Relaxed structures: Y2CS

Biaxial strain was applied to Y2CS in the (11-20) plane. Positive strain is tensile. Indices refer to the conventional cell of the ordered crystal (R3m). The atoms and the rest of the lattice relaxed, so that the only stress is the imposed one.

Y2CS (R3m), relaxed in MS1 (VASP):
{"group": "R3m", "cell": {"a": 3.689, "c": 19.637}, "sites": [["C", "3a", 0, 0, 0.4035], ["S", "3a", 0, 0, 0.2345], ["Y", "3a", 0, 0, 0.0002], ["Y", "3a", 0, 0, 0.8048]]}

Y2CS (R3m), -0.75% biaxial strain in the (11-20) plane, relaxed in r2SCAN (VASP):
{"group": "Cm", "cell": {"a": 6.328, "b": 3.697, "c": 6.818, "beta": 108.02}, "sites": [["C", "2a", 0.0968, 0.5, 0.7894], ["S", "2a", 0.2645, 0.5, 0.2969], ["Y", "2a", 0.0002, 0, 0.0001], ["Y", "2a", 0.1955, 0, 0.5846]]}

Y2CS (R3m), -0.75% biaxial strain in the (11-20) plane, relaxed in PBEsol (Quantum ESPRESSO):
{"group": "Cm", "cell": {"a": 6.257, "b": 3.656, "c": 6.737, "beta": 108.03}, "sites": [["C", "2a", 0.0969, 0.5, 0.7897], ["S", "2a", 0.2642, 0.5, 0.2963], ["Y", "2a", 0.0009, 0, 0.0013], ["Y", "2a", 0.1951, 0, 0.5837]]}

Y2CS (R3m), -0.75% biaxial strain in the (11-20) plane, relaxed in MS1 (VASP):
{"group": "Cm", "cell": {"a": 6.341, "b": 3.704, "c": 6.832, "beta": 108.02}, "sites": [["C", "2a", 0.0968, 0.5, 0.7893], ["S", "2a", 0.2645, 0.5, 0.2965], ["Y", "2a", 0.1957, 0, 0.5854], ["Y", "2a", 0.4999, 0.5, 0.9998]]}

Y2CS (R3m), -1.5% biaxial strain in the (11-20) plane, relaxed in r2SCAN (VASP):
{"group": "Cm", "cell": {"a": 6.28, "b": 3.714, "c": 6.766, "beta": 108.02}, "sites": [["C", "2a", 0.0972, 0.5, 0.7893], ["S", "2a", 0.2633, 0.5, 0.2969], ["Y", "2a", 0.0006, 0, 0.0006], ["Y", "2a", 0.1959, 0, 0.5842]]}

Y2CS (R3m), -1.5% biaxial strain in the (11-20) plane, relaxed in PBEsol (Quantum ESPRESSO):
{"group": "Cm", "cell": {"a": 6.209, "b": 3.675, "c": 6.687, "beta": 108.03}, "sites": [["C", "2a", 0.0971, 0.5, 0.7897], ["S", "2a", 0.2627, 0.5, 0.2964], ["Y", "2a", 0.0017, 0, 0.0017], ["Y", "2a", 0.1955, 0, 0.5833]]}

Y2CS (R3m), -1.5% biaxial strain in the (11-20) plane, relaxed in MS1 (VASP):
{"group": "Cm", "cell": {"a": 6.294, "b": 3.721, "c": 6.78, "beta": 108.02}, "sites": [["C", "2a", 0.0972, 0.5, 0.7892], ["S", "2a", 0.2633, 0.5, 0.2966], ["Y", "2a", 0.0003, 0, 0.0002], ["Y", "2a", 0.1962, 0, 0.585]]}

Y2CS (R3m), -2.25% biaxial strain in the (11-20) plane, relaxed in r2SCAN (VASP):
{"group": "Cm", "cell": {"a": 6.233, "b": 3.732, "c": 6.715, "beta": 108.02}, "sites": [["C", "2a", 0.0976, 0.5, 0.7892], ["S", "2a", 0.2619, 0.5, 0.2969], ["Y", "2a", 0.0013, 0, 0.001], ["Y", "2a", 0.1962, 0, 0.5839]]}

Y2CS (R3m), -2.25% biaxial strain in the (11-20) plane, relaxed in PBEsol (Quantum ESPRESSO):
{"group": "Cm", "cell": {"a": 6.162, "b": 3.694, "c": 6.636, "beta": 108.03}, "sites": [["C", "2a", 0.0975, 0.5, 0.7896], ["S", "2a", 0.2611, 0.5, 0.2964], ["Y", "2a", 0.0026, 0, 0.0021], ["Y", "2a", 0.1958, 0, 0.5829]]}

Y2CS (R3m), -2.25% biaxial strain in the (11-20) plane, relaxed in MS1 (VASP):
{"group": "Cm", "cell": {"a": 6.246, "b": 3.739, "c": 6.729, "beta": 108.02}, "sites": [["C", "2a", 0.0976, 0.5, 0.789], ["S", "2a", 0.2619, 0.5, 0.2966], ["Y", "2a", 0.0009, 0, 0.0007], ["Y", "2a", 0.1966, 0, 0.5847]]}

Y2CS (R3m), -2.25% biaxial strain in the (11-20) plane, other dimensions held, relaxed in r2SCAN (VASP):
{"group": "Cm", "cell": {"a": 6.233, "b": 3.681, "c": 6.715, "beta": 108.02}, "sites": [["C", "2a", 0.0972, 0.5, 0.7894], ["S", "2a", 0.2631, 0.5, 0.2967], ["Y", "2a", 0.0011, 0, 0.0012], ["Y", "2a", 0.1956, 0, 0.5837]]}

Y2CS (R3m), -2.25% biaxial strain in the (11-20) plane, other dimensions held, relaxed in PBEsol (Quantum ESPRESSO):
{"group": "Cm", "cell": {"a": 6.162, "b": 3.64, "c": 6.636, "beta": 108.03}, "sites": [["C", "2a", 0.097, 0.5, 0.7898], ["S", "2a", 0.2626, 0.5, 0.2962], ["Y", "2a", 0.0021, 0, 0.0023], ["Y", "2a", 0.1953, 0, 0.5828]]}

Y2CS (R3m), -2.25% biaxial strain in the (11-20) plane, other dimensions held, relaxed in MS1 (VASP):
{"group": "Cm", "cell": {"a": 6.246, "b": 3.689, "c": 6.729, "beta": 108.02}, "sites": [["C", "2a", 0.0972, 0.5, 0.7892], ["S", "2a", 0.2631, 0.5, 0.2964], ["Y", "2a", 0.0008, 0, 0.0009], ["Y", "2a", 0.1959, 0, 0.5846]]}
